Relaxed structures: K2BaCuN6O12

One point defect at a time was put into K2BaCuN6O12: N vacancy (site 2 of 3); O vacancy (site 3 of 3). The perfect cell has 44 atoms. Its lattice was held, and the atoms relaxed.

K2BaCuN6O12 (Fmmm), spin-polarized, relaxed in HSE06:
{"group": "Fmmm", "cell": {"a": 10.735, "b": 10.798, "c": 11.375}, "sites": [["Ba", "4a", 0, 0, 0], ["Cu", "4b", 0, 0, 0.5], ["K", "8f", 0.25, 0.25, 0.25], ["N", "8g", 0.1904, 0, 0.5], ["N", "8h", 0, 0.1903, 0.5], ["N", "8i", 0, 0, 0.2919], ["O", "16m", 0, 0.0977, 0.2345], ["O", "16n", 0.2492, 0, 0.4071], ["O", "16o", 0.0985, 0.2487, 0.5]]}

A neutral N vacancy (site 2 of 3) in K2BaCuN6O12 (Fmmm), 44-atom cell, spin-polarized, relaxed in r2SCAN:
43
Lattice="-5.5945 0 -5.3371 5.5945 0 -5.3371 0 -10.621 0" pbc="T T T"
N -0.034 -5.376 -8.665
K 2.634 -7.933 -8.144
O 0.056 -9.547 -8.008
O 0.016 -6.431 -8.01
O -0.087 -4.298 -8.04
K -2.727 -2.8 -7.984
O -0.097 -1.059 -8.033
N -0.014 0 -7.383
O 2.948 -10.45 -6.436
O 2.646 -5.485 -6.402
O -2.667 -5.287 -6.401
O -2.992 -0.037 -6.425
N 2.31 -10.514 -5.355
Ba 5.572 -10.521 -5.354
N -0.05 -8.598 -5.359
O 1.01 -7.952 -5.375
O 1.086 -2.651 -5.355
N 0.013 -2.024 -5.351
N -2.332 -0.06 -5.359
Cu -0.023 -0.001 -5.354
O -4.385 -8.008 -5.347
O -1.126 -7.97 -5.341
O -5.566 -7.458 -5.346
N 3.286 -5.654 -5.335
N -3.321 -5.377 -5.333
Ba -0.002 -5.311 -5.34
N 5.513 -3.293 -5.342
O -1.052 -2.669 -5.346
O 4.435 -2.664 -5.337
O -4.62 -2.634 -5.349
O 2.959 -10.258 -4.312
O 2.646 -5.457 -4.269
O -2.666 -5.295 -4.268
O -2.991 -0.053 -4.291
N -0.025 -10.613 -3.324
O 0.047 -9.539 -2.7
O 0.005 -6.429 -2.673
K -2.732 -2.607 -2.669
O -0.112 -1.049 -2.674
K 2.638 -7.95 -2.553
O -0.032 -4.293 -2.641
N -0.021 -5.373 -2.017
Cu 0.003 -5.378 -0.004

A neutral N vacancy (site 2 of 3) in K2BaCuN6O12 (Fmmm), 44-atom cell, spin-polarized, relaxed in PBEsol:
43
Lattice="-5.6036 0 -5.3198 5.6036 0 -5.3198 0 -10.5946 0" pbc="T T T"
N -0.035 -5.363 -8.641
K 2.555 -7.879 -8.116
O 0.147 -9.536 -7.984
O 0.058 -6.417 -7.988
O -0.14 -4.29 -8.008
K -2.624 -2.893 -7.981
O -0.202 -1.052 -8.003
N -0.016 -0.004 -7.355
O -3.001 -10.545 -6.398
O 2.979 -10.532 -6.415
O 2.641 -5.556 -6.372
O -2.679 -5.275 -6.393
O 0.999 -7.929 -5.363
O 1.093 -2.651 -5.359
O -4.606 -2.613 -5.359
N 2.339 -10.48 -5.331
N -0.063 -8.575 -5.342
O -4.434 -8.006 -5.318
O -1.14 -7.947 -5.32
N 3.288 -5.627 -5.298
N -3.335 -5.424 -5.328
Cu -5.591 -5.345 -5.328
Ba -0.011 -5.302 -5.324
N 5.545 -3.273 -5.328
O -1.047 -2.668 -5.316
O 4.465 -2.64 -5.304
N 0.02 -2.022 -5.333
N -2.339 -0.065 -5.34
Cu -0.032 0.001 -5.334
O 2.993 -10.111 -4.325
O -2.679 -5.375 -4.261
O -2.998 -0.099 -4.269
O 2.641 -5.381 -4.245
N -0.013 -10.58 -3.313
O 0.07 -9.508 -2.684
O 0.075 -6.4 -2.67
O -0.112 -1.044 -2.662
O -0.145 -4.274 -2.641
K -2.606 -2.479 -2.613
K 2.542 -7.94 -2.543
N -0.042 -5.349 -2.013
Ba -0.013 -10.504 -0.012
O 0.002 -7.433 -0.022

A neutral O vacancy (site 3 of 3) in K2BaCuN6O12 (Fmmm), 44-atom cell, spin-polarized, relaxed in r2SCAN:
43
Lattice="-5.5945 0 -5.3371 5.5945 0 -5.3371 0 -10.621 0" pbc="T T T"
N -0.053 -5.395 -8.647
K -2.619 -7.973 -8.123
O -0.061 -9.565 -8.001
O -0.122 -6.435 -7.969
O 0.014 -4.306 -8.039
K 2.671 -2.789 -7.991
O 0.116 -1.074 -8.013
N 0.018 -0.013 -7.369
O 2.985 -10.588 -6.403
O -2.968 -10.342 -6.403
O -2.662 -5.364 -6.404
O 2.614 -5.294 -6.404
Ba -5.577 -10.593 -5.337
N -2.326 -10.508 -5.337
N 0.033 -8.613 -5.337
O -1.031 -7.971 -5.337
O 1.106 -7.982 -5.337
O 4.537 -7.873 -5.337
N -5.559 -7.319 -5.337
Cu -5.586 -5.376 -5.337
N -3.319 -5.303 -5.337
Ba -0.023 -5.329 -5.337
N 3.273 -5.226 -5.337
N -5.561 -3.271 -5.337
O -1.104 -2.66 -5.337
O 1.034 -2.682 -5.337
O -4.49 -2.624 -5.337
O 4.568 -2.614 -5.337
N -0.03 -2.036 -5.337
Cu 0.008 -0.014 -5.337
N 2.328 -0.037 -5.337
O 2.985 -10.588 -4.271
O -2.968 -10.342 -4.271
O -2.662 -5.364 -4.27
O 2.614 -5.294 -4.27
N 0.018 -0.013 -3.305
O -0.061 -9.565 -2.673
O -0.122 -6.435 -2.706
K 2.671 -2.789 -2.683
O 0.116 -1.074 -2.662
K -2.619 -7.973 -2.551
O 0.014 -4.306 -2.635
N -0.053 -5.395 -2.028

A neutral O vacancy (site 3 of 3) in K2BaCuN6O12 (Fmmm), 44-atom cell, spin-polarized, relaxed in PBEsol:
43
Lattice="-5.6036 0 -5.3198 5.6036 0 -5.3198 0 -10.5946 0" pbc="T T T"
N 0.012 -5.395 -8.633
O 0.001 -9.54 -7.995
O 0.174 -6.433 -7.969
O -0.12 -4.318 -8.014
K -2.536 -2.803 -7.999
O -0.216 -1.073 -8.002
K 2.6 -8.017 -7.901
N -0.114 -0.01 -7.353
O 2.936 -10.502 -6.386
O -3.058 -10.279 -6.384
O -2.605 -5.343 -6.388
O 2.652 -5.283 -6.387
N 2.279 -10.59 -5.32
Ba 5.57 -10.593 -5.32
N -2.426 -10.513 -5.32
N 0.009 -8.585 -5.32
O 1.09 -7.95 -5.32
O -1.048 -7.934 -5.32
O 4.64 -7.82 -5.32
N -5.496 -7.257 -5.32
Cu -5.516 -5.336 -5.32
N -3.261 -5.278 -5.32
Ba 0.031 -5.324 -5.32
N 3.313 -5.204 -5.32
N -5.518 -3.266 -5.32
O -1.058 -2.695 -5.32
O 1.083 -2.684 -5.32
O -4.463 -2.598 -5.32
O 4.609 -2.63 -5.32
N 0.01 -2.048 -5.32
Cu 0.026 -0.017 -5.32
O 2.936 -10.502 -4.253
O -3.058 -10.279 -4.255
O -2.605 -5.343 -4.251
O 2.652 -5.283 -4.252
N -0.114 -0.01 -3.287
K 2.6 -8.017 -2.739
O 0.174 -6.433 -2.671
O 0.001 -9.54 -2.645
O -0.12 -4.318 -2.626
K -2.536 -2.803 -2.64
O -0.216 -1.073 -2.638
N 0.012 -5.395 -2.007
